Computed properties of KInH2S2 (Pm)

KInH2S2 was built from NaAgH2O2 (Pm; itself made from NaOH by substitution) by replacing Na by K, then replacing Ag by In, then replacing O by S.

Method
We optimised the atoms and lattice with plane-wave PBEsol in VASP, keeping the symmetry. We then ran mBJ (VASP) on the result.

Computing times, on virtual CPUs of a shared server
Method | k-points | One run
PBEsol (VASP) | 9×4×4 | 2.2 min on 1 CPU
mBJ (VASP) | 9×4×4 | 3.9 min on 1 CPU
One run is the wall time to compute the 6-atom cell from scratch, at fixed geometry with those k-points, plus any analysis of its bands, orbitals and charges, which differs between methods.

An atom moved by 0.9 Å as the cell relaxed, so its bonds may not be those that it was built with. The cell's proportions changed by 33% as it relaxed. A machine-learned potential finds that this structure, once disturbed, distorts and gains at least 20 meV per atom. The formation energy's elemental references include the S8 molecule.

Structure
data_KInH2S2
_symmetry_space_group_name_H-M 'Pm'
_symmetry_Int_Tables_number 6
_cell_length_a 3.744
_cell_length_b 5.315
_cell_length_c 6.351
_cell_angle_alpha 90
_cell_angle_beta 107.05
_cell_angle_gamma 90
loop_
_atom_site_label
_atom_site_fract_x
_atom_site_fract_y
_atom_site_fract_z
H1 0.4992 0 0.1385
H2 0.5481 0.5 0.8762
S1 0.1679 0.5 0.7981
S2 0.8783 0 0.231
K1 0.646 0 0.6939
In1 0.2605 0.5 0.2624

Properties
Property | Method and value
Band gap (eV) | PBEsol gives 0.00, mBJ gives 0.51
Formation energy (eV/atom) | PBEsol gives −0.453
Volume per atom (Å³) | PBEsol gives 20.14

It has no band gap in PBEsol. The machine-learned potential SevenNet-l3i5 has no result, as it relaxes the crystal to another structure.